Cr3GaB4 (Pmmm)

Cr3GaB4 was built from Cr3AlB4 (Pmmm) by replacing Al by Ga.

Method
Quantum ESPRESSO relaxed the cell in PBEsol, with GBRV 1.5 ultrasoft PBEsol pseudopotentials, cutoffs of 50 Ry for the orbitals and 400 Ry for the density, and Gaussian smearing of 0.1 eV. A copy was also relaxed with the machine-learned potential PET-OMat-S, r2SCAN (VASP) and PBE (VASP).

Computing times, on virtual CPUs of a shared server
Method | k-points | One run
PBEsol (Quantum ESPRESSO) | 13×13×5 | 1.7 min on 8 CPUs
PBE (VASP) | 13×13×5 | not given
r2SCAN (VASP) | 13×13×5 | not given
PET-OMat-S | n/a | under 1 s on 1 CPU
One run is the wall time to compute the 8-atom cell from scratch, at fixed geometry with those k-points, plus any analysis of its bands, orbitals and charges, which differs between methods.

The density of states is a broadened average over interpolated bands, and can be 20% or more from the value at the Fermi level itself. The properties listed below are for a state with no moment on Cr.

Structure
Orthorhombic, Pmmm (No. 47), with a = 2.913 Å, b = 2.928 Å, c = 8.014 Å
B 2s (1/2, 0, 0.108), 2t (1/2, 1/2, 0.222)
Ga 1h (1/2, 1/2, 1/2)
Cr 2q (0, 0, 0.298), 1e (0, 1/2, 0)

Stability
At 0 K, PET-OMat-S finds no imaginary vibration in a supercell of 32 atoms.

Properties
Property | PBEsol | PET-OMat-S | r2SCAN | PBE
Formation energy (eV/atom) | −0.399 | −0.339 | −0.244 | −0.336
Volume per atom (Å³) | 8.54 | 8.82 | 8.64 | 8.80
Bulk modulus (GPa) | n/a | 217 | n/a | n/a
Density of states at E_F (states/eV per atom) | 0.55 | n/a | 0.47 | 0.58

It has no band gap in PBEsol, and the states at the Fermi level are mainly Cr d.